Relaxed structures: InGa3O6

A uniaxial stress strained InGa3O6 along [001]. Positive strain is tensile. Indices refer to the conventional cell of the ordered crystal (Cm). The atoms and the rest of the lattice relaxed, so that the only stress is the imposed one.

InGa3O6 (Cm), relaxed in PBE (VASP):
{"group": "Cm", "cell": {"a": 12.55, "b": 3.164, "c": 6.147, "beta": 104.56}, "sites": [["Ga", "2a", 0.1613, 0.5, 0.3198], ["Ga", "2a", 0.3399, 0, 0.6819], ["Ga", "2a", 0.4067, 0.5, 0.2016], ["In", "2a", 0.0972, 0, 0.8038], ["O", "2a", 0.1701, 0, 0.1364], ["O", "2a", 0.1784, 0, 0.5514], ["O", "2a", 0.3286, 0.5, 0.4347], ["O", "2a", 0.3302, 0.5, 0.8893], ["O", "2a", 0.4935, 0, 0.7336], ["O", "2a", 0.494, 0, 0.2477]]}

InGa3O6 (Cm), -1% uniaxial strain along [001], relaxed in PBE (VASP):
{"group": "Cm", "cell": {"a": 12.646, "b": 3.163, "c": 6.086, "beta": 104.12}, "sites": [["Ga", "2a", 0.0914, 0, 0.7963], ["Ga", "2a", 0.1608, 0.5, 0.3162], ["Ga", "2a", 0.3377, 0, 0.6799], ["In", "2a", 0.4064, 0.5, 0.1979], ["O", "2a", 0.0045, 0.5, 0.7519], ["O", "2a", 0.0084, 0.5, 0.2715], ["O", "2a", 0.1676, 0, 0.1088], ["O", "2a", 0.172, 0, 0.5661], ["O", "2a", 0.3209, 0.5, 0.446], ["O", "2a", 0.3302, 0.5, 0.8654]]}

InGa3O6 (Cm), -2% uniaxial strain along [001], relaxed in PBE (VASP):
{"group": "Cm", "cell": {"a": 12.724, "b": 3.162, "c": 6.024, "beta": 103.56}, "sites": [["Ga", "2a", 0.1633, 0.5, 0.321], ["Ga", "2a", 0.3384, 0, 0.6855], ["Ga", "2a", 0.4103, 0.5, 0.2056], ["In", "2a", 0.0902, 0, 0.8019], ["O", "2a", 0.17, 0, 0.1332], ["O", "2a", 0.1796, 0, 0.5569], ["O", "2a", 0.3275, 0.5, 0.4334], ["O", "2a", 0.3341, 0.5, 0.8932], ["O", "2a", 0.4897, 0, 0.7226], ["O", "2a", 0.4969, 0, 0.2466]]}

InGa3O6 (Cm), -3% uniaxial strain along [001], relaxed in PBE (VASP):
{"group": "Cm", "cell": {"a": 12.796, "b": 3.16, "c": 5.963, "beta": 103.01}, "sites": [["Ga", "2a", 0.0881, 0, 0.7928], ["Ga", "2a", 0.1623, 0.5, 0.3131], ["Ga", "2a", 0.3357, 0, 0.6782], ["In", "2a", 0.4129, 0.5, 0.198], ["O", "2a", 0.0019, 0.5, 0.755], ["O", "2a", 0.0119, 0.5, 0.2824], ["O", "2a", 0.1646, 0, 0.105], ["O", "2a", 0.1729, 0, 0.5668], ["O", "2a", 0.3201, 0.5, 0.4406], ["O", "2a", 0.3297, 0.5, 0.8681]]}

InGa3O6 (Cm), -3% uniaxial strain along [001], other dimensions held, relaxed in PBE (VASP):
{"group": "Cm", "cell": {"a": 12.526, "b": 3.164, "c": 5.963, "beta": 104.14}, "sites": [["Ga", "2a", 0.163, 0.5, 0.3187], ["Ga", "2a", 0.3377, 0, 0.6861], ["Ga", "2a", 0.4094, 0.5, 0.2058], ["In", "2a", 0.0914, 0, 0.8011], ["O", "2a", 0.174, 0, 0.1335], ["O", "2a", 0.1781, 0, 0.5524], ["O", "2a", 0.3287, 0.5, 0.4368], ["O", "2a", 0.3307, 0.5, 0.8925], ["O", "2a", 0.4901, 0, 0.7271], ["O", "2a", 0.4968, 0, 0.2459]]}
